Relaxed structures: CaCeZr2O7

In CaCeZr2O7, one Zr atom in 8 (site 2 of 2) was replaced by Sb or La. All runs used one cell of 44 atoms, in which the atoms and the lattice relaxed.

Sb substituting for Zr (site 2 of 2) in CaCeZr2O7 (Imma), 1 in 8, spin-polarized, relaxed in PBE (GPAW):
{"group": "P2/m", "cell": {"a": 7.477, "b": 7.58, "c": 10.621, "beta": 90.02}, "sites": [["Ca", "1a", 0, 0, 0], ["Ca", "1d", 0.5, 0, 0], ["Ca", "1f", 0, 0.5, 0.5], ["Ca", "1h", 0.5, 0.5, 0.5], ["Ce", "4o", 0.2537, 0.2475, 0.7466], ["O", "2m", 0.2463, 0, 0.1703], ["O", "2m", 0.2473, 0, 0.8624], ["O", "2m", 0.2502, 0, 0.5853], ["O", "2n", 0.2426, 0.5, 0.9222], ["O", "2n", 0.2509, 0.5, 0.6376], ["O", "2n", 0.2515, 0.5, 0.3326], ["O", "4o", 0.0325, 0.2048, 0.3695], ["O", "4o", 0.0436, 0.3057, 0.1221], ["O", "4o", 0.4676, 0.2058, 0.3721], ["O", "4o", 0.4718, 0.2956, 0.1296], ["Sb", "1b", 0, 0.5, 0], ["Zr", "1c", 0, 0, 0.5], ["Zr", "1e", 0.5, 0.5, 0], ["Zr", "1g", 0.5, 0, 0.5], ["Zr", "4o", 0.2525, 0.2513, 0.2508]]}

La substituting for Zr (site 2 of 2) in CaCeZr2O7 (Imma), 1 in 8, spin-polarized, relaxed in PBE (GPAW):
44
Lattice="0 0.0647 -7.5403 7.6036 0 0 0 -10.8277 0.0921" pbc="T T T"
O 5.696 -10.245 -7.416
O 5.696 -3.952 -7.206
O 1.895 -4.315 -7.127
O 4.033 -1.468 -6.131
O 7.36 -1.468 -6.131
O 0.364 -9.418 -6.02
O 3.425 -9.418 -6.02
Ca 5.696 -8.386 -5.895
Zr 5.696 -2.529 -5.707
Ca 1.895 -2.45 -5.728
Zr 1.895 -8.07 -5.626
O 0.331 -6.576 -5.327
O 3.458 -6.576 -5.327
O 4.498 -3.646 -4.395
O 6.895 -3.646 -4.395
O 5.696 -1.143 -3.982
O 1.895 -4.407 -3.872
O 1.895 -1.026 -3.874
O 5.696 -9.369 -3.779
O 1.895 -8.939 -3.749
Ce 3.827 -10.725 -3.624
Ce 7.566 -10.725 -3.624
Zr 0.068 -5.418 -3.627
Zr 3.721 -5.418 -3.627
O 5.696 -5.955 -3.414
La 5.696 -2.886 -2.192
O 0.344 -6.816 -2.133
O 3.445 -6.816 -2.133
Ca 5.696 -7.894 -2.043
Ca 1.895 -2.652 -1.911
O 3.978 -1.257 -1.871
O 7.415 -1.257 -1.871
Zr 1.895 -8.186 -1.827
O 0.042 -4.243 -1.747
O 3.747 -4.243 -1.747
O 0.313 -9.509 -1.585
O 3.476 -9.509 -1.585
O 1.895 -0.972 -0.092
Zr 0.037 -0.084 -0.113
Zr 3.752 -0.084 -0.113
O 1.895 -7.219 0.032
O 5.696 -6.795 -0.022
Ce 0.029 -5.545 -0.011
Ce 3.76 -5.545 -0.011
